Relaxed structures: PdCoSe2

Biaxial strain was applied to PdCoSe2 in the (0001) plane. Positive strain is tensile. Indices refer to the conventional cell of the ordered crystal (R-3m). The atoms and the rest of the lattice relaxed, so that the only stress is the imposed one.

PdCoSe2 (R-3m), -2.4% biaxial strain in the (0001) plane, relaxed in PBE (VASP):
{"group": "R-3m", "cell": {"a": 3.308, "c": 22.725}, "sites": [["Co", "3b", 0, 0, 0.5], ["Pd", "3a", 0, 0, 0], ["Se", "6c", 0, 0, 0.1066]]}

PdCoSe2 (R-3m), -1.2% biaxial strain in the (0001) plane, relaxed in PBE (VASP):
{"group": "R-3m", "cell": {"a": 3.349, "c": 22.569}, "sites": [["Co", "3b", 0, 0, 0.5], ["Pd", "3a", 0, 0, 0], ["Se", "6c", 0, 0, 0.1072]]}

PdCoSe2 (R-3m), +1.2% biaxial strain in the (0001) plane, relaxed in PBE (VASP):
{"group": "R-3m", "cell": {"a": 3.431, "c": 22.284}, "sites": [["Co", "3b", 0, 0, 0.5], ["Pd", "3a", 0, 0, 0], ["Se", "6c", 0, 0, 0.1084]]}

PdCoSe2 (R-3m), +2.4% biaxial strain in the (0001) plane, relaxed in PBE (VASP):
{"group": "R-3m", "cell": {"a": 3.471, "c": 22.149}, "sites": [["Co", "3b", 0, 0, 0.5], ["Pd", "3a", 0, 0, 0], ["Se", "6c", 0, 0, 0.109]]}

PdCoSe2 (R-3m), +2.4% biaxial strain in the (0001) plane, other dimensions held, relaxed in PBE (VASP):
{"group": "R-3m", "cell": {"a": 3.471, "c": 22.423}, "sites": [["Co", "3b", 0, 0, 0.5], ["Pd", "3a", 0, 0, 0], ["Se", "6c", 0, 0, 0.1088]]}
